Relaxed structures: TaIrSi

Films of TaIrSi with (010) faces were cut to different thicknesses. Each has the bulk's composition, and bare surfaces. The in-plane lattice was held at the bulk's, and all atoms relaxed.

The (010) surface of TaIrSi (Pnma), 3.8 Å film, relaxed in PBEsol (VASP):
12
Lattice="7.2621 0 0 0 6.3704 0 0 0 14.8903" pbc="T T F"
Si 6.408 1.432 6.108
Si 4.485 4.618 6.108
Ir 4.054 2.145 6.675
Ir 6.839 5.33 6.675
Ta 1.283 3.019 6.9
Ta 2.348 6.205 6.9
Ta 4.914 0.166 7.99
Ta 5.979 3.351 7.99
Ir 0.423 1.04 8.216
Ir 3.208 4.226 8.216
Si 2.777 1.753 8.782
Si 0.854 4.938 8.782

The (010) surface of TaIrSi (Pnma), 5.7 Å film, relaxed in PBEsol (VASP):
18
Lattice="7.2621 0 0 0 6.3704 0 0 0 16.7805" pbc="T T F"
Si 6.309 1.44 6.335
Si 4.585 4.626 6.335
Ir 4.032 2.215 6.525
Ir 6.861 5.4 6.525
Ta 1.055 3.081 6.723
Ta 2.576 6.267 6.723
Ta 4.981 0.056 8.39
Ir 0.527 0.988 8.39
Si 2.79 1.81 8.39
Ta 5.912 3.241 8.39
Ir 3.104 4.173 8.39
Si 0.841 4.995 8.39
Ta 1.055 3.081 10.057
Ta 2.576 6.267 10.057
Ir 4.032 2.215 10.256
Ir 6.861 5.4 10.256
Si 6.309 1.44 10.446
Si 4.585 4.626 10.446

The (010) surface of TaIrSi (Pnma), 7.6 Å film, relaxed in PBEsol (VASP):
24
Lattice="7.2621 0 0 0 6.3704 0 0 0 18.6708" pbc="T T F"
Si 6.25 1.438 6.308
Si 4.643 4.623 6.308
Ir 3.952 2.252 6.552
Ir 6.941 5.438 6.552
Ta 1.127 3.035 6.73
Ta 2.504 6.221 6.73
Ta 4.903 0.135 8.284
Ta 5.99 3.32 8.284
Ir 0.527 0.962 8.35
Ir 3.104 4.148 8.35
Si 2.768 1.736 8.496
Si 0.863 4.922 8.496
Si 6.399 1.449 10.175
Si 4.494 4.634 10.175
Ir 4.158 2.223 10.321
Ir 6.735 5.408 10.321
Ta 1.272 3.051 10.387
Ta 2.359 6.236 10.387
Ta 4.758 0.15 11.941
Ta 6.135 3.335 11.941
Ir 0.321 0.933 12.118
Ir 3.31 4.118 12.118
Si 2.619 1.747 12.362
Si 1.012 4.933 12.362
